Computed properties of Sc2Hf2Cu3Ag (I4mm)

This crystal was built from ScTaCu2 (P4/mmm; itself made from CuZr by substitution) by replacing Ta by Hf, then replacing 25% of the Cu by Ag in an ordered pattern.

Method
Our DFT code relaxed the cell in PBEsol, with our DFT code's soft PAW datasets, plane waves to 420 eV, Gaussian smearing of 0.1 eV. That geometry also served for LAK (VASP). A copy was also relaxed with the machine-learned potential PET-OMat-S.

Computing times, on virtual CPUs of a shared Intel Xeon (Granite Rapids) server
Method | k-points | One run
PBEsol (our DFT code) | 8×8×8 | 2.8 min on 1 CPU
LAK (VASP) | 8×8×8 | not given
PET-OMat-S | n/a | under 1 s on 1 CPU
One run is the wall time to compute the 8-atom cell from scratch, at fixed geometry with those k-points, plus any analysis of its bands, orbitals and charges, which differs between methods.

The density of states is a broadened average over interpolated bands, and can be 20% or more from the value at the Fermi level itself.

Properties
Formation energy (eV/atom): PBEsol gives −0.146, PET-OMat-S gives −0.148
Volume per atom (Å³): PBEsol gives 17.19, PET-OMat-S gives 17.91
Bulk modulus (GPa): PBEsol gives 109, PET-OMat-S gives 95
Density of states within 0.4 eV of E_F (states/eV per atom): PBEsol gives 1.00, LAK gives 0.85
Shear modulus (GPa): PBEsol gives 30, PET-OMat-S gives 30

It has no band gap in PBEsol, and the states at the Fermi level are mainly Hf d and Sc d.

Stability
At 0 K, PET-OMat-S finds a vibration that is very soft or unstable. Its PBEsol energy of mixing from ScHfCu2 and ScHfAg2 in the P4/mmm structure is +16 meV/atom.

Structure
Tetragonal, I4mm (No. 107), with a = 4.565 Å, c = 13.200 Å
Sc 4b (0, 1/2, 0.2454)
Ag 2a (0, 0, 0.3740)
Cu 2a (0, 0, 0.8818), 2a (0, 0, 0.1209), 2a (0, 0, 0.6220)
Hf 4b (0, 1/2, 0.0053)